Relaxed structures: In2CS

Biaxial strain was applied to In2CS in the (0001) plane. Positive strain is tensile. Indices refer to the conventional cell of the ordered crystal (R3m). The atoms and the rest of the lattice relaxed, so that the only stress is the imposed one.

In2CS (R3m), -2% biaxial strain in the (0001) plane, relaxed in PBEsol (VASP):
{"group": "R3m", "cell": {"a": 3.719, "c": 20.037}, "sites": [["C", "3a", 0, 0, 0.0021], ["In", "3a", 0, 0, 0.3576], ["In", "3a", 0, 0, 0.8951], ["S", "3a", 0, 0, 0.4952]]}

In2CS (R3m), -1% biaxial strain in the (0001) plane, relaxed in PBEsol (VASP):
{"group": "R3m", "cell": {"a": 3.757, "c": 19.931}, "sites": [["C", "3a", 0, 0, 0.0025], ["In", "3a", 0, 0, 0.3573], ["In", "3a", 0, 0, 0.8947], ["S", "3a", 0, 0, 0.4955]]}

In2CS (R3m), +1% biaxial strain in the (0001) plane, relaxed in PBEsol (VASP):
{"group": "R3m", "cell": {"a": 3.833, "c": 19.719}, "sites": [["C", "3a", 0, 0, 0.0032], ["In", "3a", 0, 0, 0.3568], ["In", "3a", 0, 0, 0.894], ["S", "3a", 0, 0, 0.496]]}

In2CS (R3m), +2% biaxial strain in the (0001) plane, relaxed in PBEsol (VASP):
{"group": "R3m", "cell": {"a": 3.871, "c": 19.614}, "sites": [["C", "3a", 0, 0, 0.9965], ["In", "3a", 0, 0, 0.1064], ["In", "3a", 0, 0, 0.6433], ["S", "3a", 0, 0, 0.5038]]}

In2CS (R3m), +2% biaxial strain in the (0001) plane, other dimensions held, relaxed in PBEsol (VASP):
{"group": "R3m", "cell": {"a": 3.871, "c": 19.825}, "sites": [["C", "3a", 0, 0, 0.997], ["In", "3a", 0, 0, 0.1061], ["In", "3a", 0, 0, 0.6435], ["S", "3a", 0, 0, 0.5033]]}
